Relaxed structures: Ga3P2As

One point defect at a time was put into Ga3P2As: P vacancy (site 1 of 2); As vacancy. The perfect cell has 36 atoms. Its lattice was held, and the atoms relaxed.

A neutral P vacancy (site 1 of 2) in Ga3P2As (P63mc), 36-atom cell, spin-polarized, relaxed in r2SCAN:
{"group": "P31m", "cell": {"a": 6.741, "c": 19.273}, "sites": [["As", "1a", 0, 0, 0.3757], ["As", "2b", "1/3", "2/3", 0.3793], ["As", "3c", 0, 0.6814, 0.8702], ["Ga", "1a", 0, 0, 0.1673], ["Ga", "1a", 0, 0, 0.5033], ["Ga", "1a", 0, 0, 0.8027], ["Ga", "2b", "1/3", "2/3", 0.1641], ["Ga", "2b", "1/3", "2/3", 0.5088], ["Ga", "2b", "1/3", "2/3", 0.8319], ["Ga", "3c", 0, 0.6641, 0.3312], ["Ga", "3c", 0, 0.6725, 0.9992], ["Ga", "3c", 0, 0.6767, 0.6734], ["P", "1a", 0, 0, 0.0437], ["P", "2b", "1/3", "2/3", 0.0393], ["P", "2b", "1/3", "2/3", 0.71], ["P", "3c", 0, 0.6646, 0.207], ["P", "3c", 0, 0.6725, 0.5487]]}

A neutral P vacancy (site 1 of 2) in Ga3P2As (P63mc), 36-atom cell, spin-polarized, relaxed in PBEsol:
{"group": "P31m", "cell": {"a": 6.727, "c": 19.219}, "sites": [["As", "1a", 0, 0, 0.3754], ["As", "2b", "1/3", "2/3", 0.3804], ["As", "3c", 0, 0.6869, 0.869], ["Ga", "1a", 0, 0, 0.1679], ["Ga", "1a", 0, 0, 0.5032], ["Ga", "1a", 0, 0, 0.7952], ["Ga", "2b", "1/3", "2/3", 0.1634], ["Ga", "2b", "1/3", "2/3", 0.5105], ["Ga", "2b", "1/3", "2/3", 0.8324], ["Ga", "3c", 0, 0.663, 0.3314], ["Ga", "3c", 0, 0.6741, 0.9985], ["Ga", "3c", 0, 0.6811, 0.6751], ["P", "1a", 0, 0, 0.0442], ["P", "2b", "1/3", "2/3", 0.0381], ["P", "2b", "1/3", "2/3", 0.7105], ["P", "3c", 0, 0.6638, 0.2068], ["P", "3c", 0, 0.6739, 0.55]]}

A neutral As vacancy in Ga3P2As (P63mc), 36-atom cell, spin-polarized, relaxed in r2SCAN:
{"group": "P31m", "cell": {"a": 6.741, "c": 19.273}, "sites": [["As", "2b", "1/3", "2/3", 0.8699], ["As", "3c", 0, 0.3348, 0.3754], ["Ga", "1a", 0, 0, 0.0162], ["Ga", "1a", 0, 0, 0.3307], ["Ga", "1a", 0, 0, 0.6637], ["Ga", "2b", "1/3", "2/3", 0.3294], ["Ga", "2b", "1/3", "2/3", 0.6714], ["Ga", "2b", "1/3", "2/3", 0.9953], ["Ga", "3c", 0, 0.276, 0.8343], ["Ga", "3c", 0, 0.3332, 0.1652], ["Ga", "3c", 0, 0.3359, 0.5043], ["P", "1a", 0, 0, 0.2064], ["P", "1a", 0, 0, 0.5411], ["P", "2b", "1/3", "2/3", 0.2055], ["P", "2b", "1/3", "2/3", 0.5459], ["P", "3c", 0, 0.3261, 0.7096], ["P", "3c", 0, 0.3382, 0.0404]]}

A neutral As vacancy in Ga3P2As (P63mc), 36-atom cell, spin-polarized, relaxed in PBEsol:
{"group": "P31m", "cell": {"a": 6.727, "c": 19.219}, "sites": [["As", "2b", "1/3", "2/3", 0.8697], ["As", "3c", 0, 0.3354, 0.3755], ["Ga", "1a", 0, 0, 0.0119], ["Ga", "1a", 0, 0, 0.3307], ["Ga", "1a", 0, 0, 0.6635], ["Ga", "2b", "1/3", "2/3", 0.3288], ["Ga", "2b", "1/3", "2/3", 0.6725], ["Ga", "2b", "1/3", "2/3", 0.9955], ["Ga", "3c", 0, 0.2734, 0.8354], ["Ga", "3c", 0, 0.3321, 0.1646], ["Ga", "3c", 0, 0.3366, 0.5046], ["P", "1a", 0, 0, 0.2063], ["P", "1a", 0, 0, 0.5409], ["P", "2b", "1/3", "2/3", 0.2047], ["P", "2b", "1/3", "2/3", 0.5469], ["P", "3c", 0, 0.3251, 0.7105], ["P", "3c", 0, 0.3376, 0.0397]]}
